Relaxed structures: AlAs

Biaxial strain was applied to AlAs in the (001) plane. Positive strain is tensile. The atoms and the rest of the lattice relaxed, so that the only stress is the imposed one.

AlAs (F-43m), -1% biaxial strain in the (001) plane, relaxed in PBEsol (VASP):
{"group": "I-4m2", "cell": {"a": 3.977, "c": 5.738}, "sites": [["Al", "2c", 0, 0.5, 0.25], ["As", "2a", 0, 0, 0]]}

AlAs (F-43m), -1% biaxial strain in the (001) plane, relaxed in AM05 (Quantum ESPRESSO):
{"group": "I-4m2", "cell": {"a": 3.983, "c": 5.744}, "sites": [["Al", "2c", 0, 0.5, 0.25], ["As", "2a", 0, 0, 0]]}

AlAs (F-43m), -2% biaxial strain in the (001) plane, relaxed in PBEsol (VASP):
{"group": "I-4m2", "cell": {"a": 3.937, "c": 5.793}, "sites": [["Al", "2c", 0, 0.5, 0.25], ["As", "2a", 0, 0, 0]]}

AlAs (F-43m), -2% biaxial strain in the (001) plane, relaxed in AM05 (Quantum ESPRESSO):
{"group": "I-4m2", "cell": {"a": 3.942, "c": 5.798}, "sites": [["Al", "2c", 0, 0.5, 0.25], ["As", "2a", 0, 0, 0]]}

AlAs (F-43m), -3% biaxial strain in the (001) plane, relaxed in PBEsol (VASP):
{"group": "I-4m2", "cell": {"a": 3.897, "c": 5.848}, "sites": [["Al", "2c", 0, 0.5, 0.25], ["As", "2a", 0, 0, 0]]}

AlAs (F-43m), -3% biaxial strain in the (001) plane, relaxed in AM05 (Quantum ESPRESSO):
{"group": "I-4m2", "cell": {"a": 3.902, "c": 5.851}, "sites": [["Al", "2c", 0, 0.5, 0.25], ["As", "2a", 0, 0, 0]]}

AlAs (F-43m), -3% biaxial strain in the (001) plane, other dimensions held, relaxed in PBEsol (VASP):
{"group": "I-4m2", "cell": {"a": 3.897, "c": 5.681}, "sites": [["Al", "2c", 0, 0.5, 0.25], ["As", "2a", 0, 0, 0]]}

AlAs (F-43m), -3% biaxial strain in the (001) plane, other dimensions held, relaxed in AM05 (Quantum ESPRESSO):
{"group": "I-4m2", "cell": {"a": 3.902, "c": 5.689}, "sites": [["Al", "2c", 0, 0.5, 0.25], ["As", "2a", 0, 0, 0]]}
